LaSc2Ga2 (I4/mmm)

The starting structure is a calculated one from the Alexandria database (agm002943307).

Structure relaxed by r2SCAN in our DFT code. Relaxed separately: PBEsol (our DFT code).

Computing times, on virtual CPUs of a shared AMD EPYC server
Method | k-points | One run
r2SCAN (our DFT code) | 8×8×8 | 40 s on 1 CPU
r2SCAN (VASP) | 8×8×8 | not given
PBEsol (our DFT code) | 8×8×8 | 20 s on 1 CPU
r2SCAN+SOC (VASP) | 8×8×8 | not given
LAK (VASP) | 8×8×8 | not given
MS-PBEl (VASP) | 8×8×8 | not given
HSE06 (our DFT code) | 7×7×7 | 35 s on 4 CPUs
HSEsol (our DFT code) | 7×7×7 | 28 s on 4 CPUs
One run is the wall time to compute the 5-atom cell from scratch, at fixed geometry with those k-points, plus any analysis of its bands, orbitals and charges, which differs between methods.

The plasma energy is the unscreened one, from the bands' slopes on the Fermi surface, which was sampled on a fine grid of its own, and not on the k-mesh. It is not the plasmon's energy, which is shifted by transitions between bands. Among metals that have been measured, Drude fits to optical data mostly come within 10% of such values for simple and noble metals. They are up to about 40% lower for transition metals and their compounds, and lower still for strongly correlated ones. The mean over directions is a root mean square. The product ρλ of resistivity and mean free path follows from the Fermi surface alone, which was sampled on a fine grid of its own, and not on the k-mesh. It assumes one mean free path λ for all electrons, and gives neither ρ nor λ by itself. The smaller it is, the less resistivity a thin film's or wire's surfaces add. As a guide to real films it is rough: among metals that have been measured, fits to resistivity against thickness match it for some, and are larger for most, at times tenfold. The mean over directions is a harmonic one, and can be far from the value in any one direction: here the values in the basal plane and along c differ by a factor of up to 1.7.

Property | Method and value
Formation energy (eV/atom) | r2SCAN gives −0.585, PBEsol gives −0.507
Volume per atom (Å³) | r2SCAN gives 24.21, PBEsol gives 23.35
Drude plasma energy (mean over directions), in eV | r2SCAN gives 3.03, PBEsol gives 2.96
Resistivity times mean free path, ρλ (mean over directions), in 10⁻¹⁶ Ω m² | r2SCAN gives 23.9, PBEsol gives 20.4

It has no band gap in r2SCAN. It has none in HSE06 or HSEsol either.

At 0 K, PBEsol finds no imaginary vibration in a supercell of 135 atoms.

The crystal is tetragonal (I4/mmm). Its primitive cell in POSCAR format:
LaSc2Ga2
1.0
0 -4.4389 0
-4.4389 0 0
2.2195 -2.2195 -6.1432
Sc Ga La
2 2 1
Direct
0.75 0.75 0.5
0.25 0.25 0.5
0.3974 0.6026 0.2051
0.6026 0.3974 0.7949
0 0 0